Relaxed structures from a DFT study of As on B's site in BN (F-43m); neutral

They can include metastable forms, forms that only their symmetry keeps from distorting, and reference structures, such as a clean host or a free molecule. Many lattices were held, and may come from another functional.

A supercell with the defect (1 As, 31 B and 32 N atoms), relaxed in r2SCAN:
64
Lattice="0 7.2267 0 -7.2267 0 0 0 0 7.2267" pbc="T T T"
B -5.332 1.846 0.005
B -3.623 3.622 0
B -1.846 5.331 0.005
B -5.418 5.417 0.013
As -0.211 0.21 0.211
N -2.729 0.897 0.897
N -4.483 2.743 0.905
N -0.898 2.728 0.897
N -6.314 4.5 0.908
N -2.743 4.482 0.905
N -4.501 6.314 0.908
N -6.05 1.023 1.023
N -1.024 6.049 1.023
B -5.332 0.005 1.846
B -7.213 1.824 1.824
B -3.605 1.809 1.81
B -5.408 3.616 1.813
B -1.81 3.605 1.81
B -0.005 5.331 1.846
B -3.617 5.407 1.813
B -1.825 7.212 1.824
N -4.483 0.904 2.743
N -0.898 0.897 2.729
N -6.314 2.731 2.732
N -2.707 2.707 2.707
N -4.519 4.518 2.718
N -0.905 4.482 2.743
N -6.322 6.321 2.702
N -2.732 6.314 2.732
B -3.623 0 3.622
B -5.408 1.813 3.617
B -1.81 1.809 3.605
B -3.615 3.615 3.615
B -0.001 3.622 3.622
B -5.422 5.421 3.621
B -1.814 5.407 3.617
B -7.224 7.223 3.61
N -6.314 0.908 4.5
N -2.743 0.904 4.483
N -4.519 2.718 4.518
N -0.905 2.743 4.483
N -6.327 4.524 4.525
N -2.719 4.518 4.518
N -4.525 6.326 4.525
N -0.908 6.314 4.5
B -1.846 0.005 5.332
B -0.005 1.846 5.332
B -5.418 0.013 5.417
B -3.617 1.813 5.407
B -5.422 3.621 5.422
B -1.814 3.616 5.407
B -3.621 5.421 5.422
B -0.014 5.417 5.417
N -1.024 1.023 6.05
N -4.501 0.908 6.314
N -6.322 2.701 6.321
N -2.732 2.731 6.314
N -4.525 4.524 6.326
N -0.908 4.5 6.314
N -6.314 6.314 6.314
N -2.702 6.321 6.321
B -1.825 1.824 7.213
B -7.224 3.609 7.224
B -3.61 7.223 7.224

A supercell with the defect (1 As, 107 B and 108 N atoms), relaxed in r2SCAN:
216
Lattice="0 10.84 0 -10.84 0 0 0 0 10.84" pbc="T T T"
B -7.212 0 0
B -8.936 1.855 0.008
B -7.202 3.637 0.001
B -9.028 5.419 -0.001
B -5.422 5.422 -0.001
B -7.225 7.225 0.002
B -3.637 7.202 0.001
B 0 7.212 0
B -1.855 8.936 0.008
B -9.026 9.027 0.017
B -5.419 9.028 -0.001
As -0.205 0.206 0.205
N -6.315 0.905 0.906
N -2.73 0.893 0.893
N -4.516 2.713 0.901
N -0.894 2.73 0.894
N -8.077 2.758 0.907
N -9.929 4.519 0.903
N -6.31 4.527 0.904
N -2.713 4.516 0.9
N -8.124 6.319 0.905
N -4.527 6.31 0.904
N -0.906 6.315 0.906
N -9.93 8.107 0.912
N -6.319 8.123 0.905
N -2.758 8.077 0.907
N -8.106 9.93 0.912
N -4.519 9.929 0.903
N -9.652 1.029 1.032
N -1.03 9.654 1.03
B -10.818 1.828 1.828
B -7.198 1.819 1.819
B -3.618 1.803 1.802
B -9.017 3.63 1.814
B -5.412 3.617 1.807
B -1.802 3.618 1.802
B -10.836 5.415 1.809
B -7.219 5.422 1.81
B -3.617 5.412 1.807
B -9.024 7.214 1.812
B -5.422 7.219 1.81
B -1.819 7.199 1.819
B -7.213 9.024 1.812
B -3.63 9.017 1.813
B -5.415 10.837 1.809
B -1.828 10.819 1.828
B -8.935 0.008 1.856
B -0.008 8.936 1.855
N -4.516 0.9 2.713
N -0.893 0.893 2.73
N -9.922 2.735 2.735
N -6.308 2.716 2.717
N -2.705 2.705 2.705
N -8.12 4.524 2.717
N -4.514 4.514 2.711
N -0.9 4.516 2.713
N -9.932 6.315 2.717
N -6.322 6.321 2.714
N -2.716 6.308 2.716
N -8.125 8.125 2.714
N -4.524 8.119 2.717
N -9.932 9.932 2.708
N -6.315 9.932 2.717
N -2.735 9.922 2.735
N -8.076 0.907 2.759
N -0.907 8.077 2.758
B -7.201 0.001 3.637
B -9.016 1.814 3.63
B -5.412 1.807 3.617
B -1.802 1.803 3.618
B -10.831 3.623 3.623
B -7.218 3.618 3.618
B -3.61 3.61 3.61
B -9.027 5.421 3.619
B -5.418 5.418 3.615
B -1.807 5.412 3.617
B -7.224 7.224 3.619
B -3.617 7.219 3.617
B -0.001 7.202 3.637
B -9.028 9.028 3.617
B -5.42 9.028 3.619
B -1.813 9.017 3.63
B -10.835 10.835 3.621
B -3.623 10.832 3.623
N -9.929 0.903 4.519
N -6.31 0.903 4.527
N -2.713 0.9 4.516
N -8.12 2.717 4.524
N -4.514 2.711 4.514
N -0.901 2.713 4.516
N -9.932 4.524 4.524
N -6.32 4.519 4.519
N -2.711 4.514 4.514
N -8.127 6.324 4.522
N -4.519 6.32 4.519
N -0.904 6.31 4.527
N -9.933 8.124 4.522
N -6.325 8.127 4.522
N -2.717 8.119 4.524
N -8.124 9.933 4.522
N -4.524 9.931 4.524
N -0.903 9.929 4.519
B -9.028 -0.001 5.419
B -5.422 -0.001 5.422
B -10.836 1.809 5.415
B -7.219 1.81 5.422
B -3.617 1.807 5.412
B -9.027 3.619 5.421
B -5.418 3.615 5.418
B -1.807 3.617 5.412
B -7.225 5.422 5.422
B -3.615 5.418 5.418
B 0.001 5.422 5.422
B -9.031 7.227 5.425
B -5.422 7.225 5.422
B -1.81 7.219 5.422
B -7.227 9.031 5.425
B -3.619 9.028 5.42
B 0.001 9.028 5.419
B -1.809 10.837 5.415
N -8.124 0.905 6.319
N -4.527 0.903 6.31
N -0.906 0.905 6.315
N -9.932 2.717 6.315
N -6.322 2.714 6.322
N -2.717 2.716 6.308
N -8.127 4.521 6.325
N -4.519 4.519 6.32
N -0.904 4.527 6.31
N -9.935 6.326 6.326
N -6.325 6.325 6.325
N -2.714 6.321 6.322
N -8.131 8.131 6.328
N -4.522 8.127 6.325
N -0.905 8.123 6.319
N -9.936 9.935 6.32
N -6.326 9.935 6.326
N -2.717 9.932 6.315
B -7.224 0.002 7.224
B -3.637 0.001 7.201
B 0 0 7.212
B -9.024 1.812 7.213
B -5.422 1.81 7.219
B -1.819 1.819 7.198
B -7.224 3.619 7.224
B -3.618 3.618 7.218
B -0.001 3.637 7.202
B -9.031 5.425 7.227
B -5.422 5.422 7.225
B -1.81 5.422 7.219
B -7.229 7.229 7.229
B -3.619 7.224 7.224
B -0.002 7.225 7.225
B -9.035 9.036 7.228
B -5.425 9.031 7.227
B -1.812 9.024 7.213
N -9.93 0.912 8.107
N -6.319 0.905 8.124
N -2.759 0.907 8.076
N -8.125 2.713 8.125
N -4.524 2.717 8.12
N -0.907 2.758 8.077
N -9.933 4.521 8.124
N -6.325 4.521 8.127
N -2.717 4.524 8.12
N -8.131 6.328 8.131
N -4.522 6.324 8.127
N -0.905 6.319 8.124
N -9.942 8.131 8.131
N -6.328 8.131 8.131
N -2.714 8.125 8.125
N -8.131 9.942 8.131
N -4.522 9.933 8.124
N -0.912 9.93 8.106
B -1.856 0.008 8.935
B -0.008 1.855 8.936
B -9.026 0.017 9.026
B -5.419 -0.001 9.028
B -7.213 1.812 9.024
B -3.63 1.814 9.016
B -9.028 3.617 9.028
B -5.421 3.619 9.027
B -1.814 3.63 9.017
B -7.227 5.425 9.031
B -3.619 5.421 9.027
B 0.001 5.419 9.028
B -9.035 7.228 9.035
B -5.425 7.227 9.031
B -1.812 7.214 9.024
B -7.228 9.036 9.035
B -3.617 9.028 9.028
B -0.017 9.027 9.026
N -1.032 1.029 9.652
N -8.107 0.912 9.93
N -4.519 0.903 9.929
N -9.932 2.707 9.932
N -6.315 2.717 9.932
N -2.735 2.735 9.922
N -8.124 4.521 9.933
N -4.524 4.524 9.932
N -0.903 4.519 9.929
N -9.936 6.32 9.936
N -6.326 6.326 9.935
N -2.717 6.315 9.932
N -8.131 8.131 9.942
N -4.522 8.124 9.933
N -0.912 8.107 9.93
N -9.924 9.924 9.924
N -6.32 9.935 9.936
N -2.708 9.932 9.932
B -5.415 1.809 10.836
B -1.828 1.828 10.818
B -10.835 3.621 10.835
B -3.623 3.623 10.831
B -1.809 5.415 10.836
B -3.621 10.835 10.835

A supercell with the defect (1 As, 31 B and 32 N atoms), relaxed in HSE06 with r2SCAN's correction to the forces for the k-mesh:
64
Lattice="0 7.1949 0 -7.1949 0 0 0 0 7.1949" pbc="T T T"
B -5.304 1.837 0
B -1.835 5.307 0
B -5.39 5.392 0.009
As -0.206 0.209 0.206
N -2.714 0.889 0.891
N -4.461 2.727 0.899
N -0.891 2.713 0.891
N -6.284 4.477 0.902
N -2.729 4.46 0.899
N -4.479 6.282 0.902
N -6.023 1.015 1.017
N -1.017 6.023 1.017
B -5.304 0.001 1.836
B -7.178 1.813 1.811
B -3.586 1.8 1.798
B -5.38 3.598 1.802
B -1.798 3.588 1.798
B 0 5.307 1.835
B -3.596 5.382 1.802
B -1.812 7.179 1.812
N -4.461 0.897 2.729
N -0.891 0.889 2.715
N -6.285 2.716 2.718
N -2.693 2.692 2.693
N -4.497 4.495 2.705
N -0.899 4.46 2.729
N -6.291 6.29 2.688
N -2.718 6.282 2.718
B -5.38 1.804 3.596
B -1.798 1.799 3.586
B -7.191 3.605 3.603
B -3.595 3.597 3.595
B -5.394 5.396 3.601
B -1.802 5.382 3.596
B -7.188 7.19 3.591
B -3.603 7.192 3.603
N -6.284 0.9 4.479
N -2.729 0.897 4.461
N -4.497 2.703 4.497
N -0.899 2.727 4.461
N -6.297 4.501 4.503
N -2.705 4.495 4.497
N -4.503 6.295 4.503
N -0.902 6.282 4.479
B -1.836 0.001 5.304
B 0 1.837 5.304
B -5.39 0.011 5.39
B -3.596 1.804 5.38
B -5.394 3.603 5.394
B -1.802 3.598 5.38
B -3.601 5.396 5.394
B -0.009 5.392 5.39
N -1.018 1.015 6.023
N -4.479 0.9 6.284
N -6.292 2.686 6.292
N -2.718 2.716 6.284
N -4.503 4.501 6.297
N -0.902 4.477 6.284
N -6.286 6.284 6.286
N -2.688 6.29 6.291
B -1.811 1.814 7.177
B -7.189 3.593 7.189
B -3.603 3.605 7.191
B -3.591 7.19 7.188

A supercell with the defect (1 As, 31 B and 32 N atoms), relaxed in PBEsol with r2SCAN's correction to the forces for the k-mesh:
64
Lattice="0 7.2134 0 -7.2134 0 0 0 0 7.2134" pbc="T T T"
B -5.317 1.843 -0.001
B -1.841 5.32 0
B -5.403 5.406 0.01
As -0.203 0.207 0.204
N -2.718 0.89 0.893
N -4.471 2.736 0.902
N -0.893 2.716 0.893
N -6.301 4.488 0.904
N -2.738 4.47 0.902
N -4.49 6.299 0.905
N -6.03 1.025 1.029
N -1.028 6.031 1.028
B -5.317 0.001 1.842
B -7.191 1.821 1.819
B -3.595 1.804 1.802
B -5.393 3.608 1.806
B -1.802 3.596 1.802
B 0 5.32 1.841
B -3.607 5.395 1.806
B -1.82 7.193 1.82
N -4.471 0.9 2.738
N -0.893 0.89 2.718
N -6.3 2.724 2.727
N -2.7 2.698 2.7
N -4.509 4.506 2.712
N -0.902 4.47 2.738
N -6.308 6.306 2.695
N -2.727 6.298 2.727
B -5.392 1.808 3.606
B -1.802 1.804 3.595
B -7.209 3.615 3.613
B -3.604 3.606 3.604
B -5.408 5.41 3.611
B -1.806 5.395 3.607
B -7.207 7.209 3.6
B -3.613 7.211 3.613
N -6.301 0.902 4.49
N -2.738 0.9 4.471
N -4.508 2.71 4.508
N -0.902 2.736 4.472
N -6.313 4.513 4.515
N -2.712 4.506 4.509
N -4.515 6.311 4.515
N -0.905 6.299 4.49
B -1.841 0.001 5.317
B 0 1.843 5.317
B -5.403 0.012 5.403
B -3.606 1.808 5.392
B -5.408 3.613 5.408
B -1.806 3.609 5.393
B -3.611 5.41 5.408
B -0.01 5.406 5.403
N -1.029 1.026 6.031
N -4.49 0.902 6.301
N -6.308 2.692 6.308
N -2.727 2.724 6.3
N -4.515 4.513 6.313
N -0.904 4.488 6.301
N -6.298 6.296 6.298
N -2.695 6.305 6.308
B -1.82 1.822 7.191
B -7.207 3.602 7.207
B -3.613 3.615 7.209
B -3.6 7.209 7.207
